Computed properties of WMo2Ru2 (I4mm)

WMo2Ru2 was derived from WMo2Co2 (Imm2; itself made from Mo by substitution) by replacing Co by Ru.

VASP relaxed the cell in r2SCAN, with PBE PAW potentials (Mo_sv, Ru_pv, W_sv), a 450 eV cutoff, Gaussian smearing of 0.1 eV. That geometry also served for AM05 (VASP). A copy was also relaxed with PBEsol (Quantum ESPRESSO) and the machine-learned potential PET-OMat-S.

Computing times, on virtual CPUs of a shared AMD EPYC server
Method | k-points | One run
r2SCAN (VASP) | 12×12×12 | not given
PBEsol (Quantum ESPRESSO) | 12×12×12 | 2.4 min on 8 CPUs
AM05 (VASP) | 12×12×12 | not given
v2-sregTM (VASP) | 12×12×12 | not given
PET-OMat-S | n/a | under 1 s on 1 CPU
One run is the wall time to compute the 5-atom cell from scratch, at fixed geometry with those k-points, plus any analysis of its bands, orbitals and charges, which differs between methods.

A machine-learned potential finds that this structure, once disturbed, distorts and gains at least 26 meV per atom. The density of states is a broadened average over interpolated bands, and can be 20% or more from the value at the Fermi level itself.

Formation energy (eV/atom): r2SCAN gives 0.164, PBEsol gives 0.184, PET-OMat-S gives 0.158
Volume per atom (Å³): r2SCAN gives 15.23, PBEsol gives 14.89, PET-OMat-S gives 15.37
Bulk modulus (GPa): PET-OMat-S gives 237
Density of states at E_F (states/eV per atom): r2SCAN gives 0.89, PBEsol gives 1.00, AM05 gives 0.99

It has no band gap in r2SCAN, and the states at the Fermi level are mainly Ru d and Mo d.

At 0 K, PET-OMat-S finds it unstable, with imaginary vibration in a supercell of 80 atoms (down to 68i cm⁻¹). In r2SCAN it is unstable against its elements.

The crystal is tetragonal, I4mm (No. 107), with a = 3.117 Å, c = 15.682 Å. Its sites are Ru 2a (0, 0, 0.5907), 2a (0, 0, 0.2110); Mo 2a (0, 0, 0.7965), 2a (0, 0, 0.3996); W 2a (0, 0, 0.0022).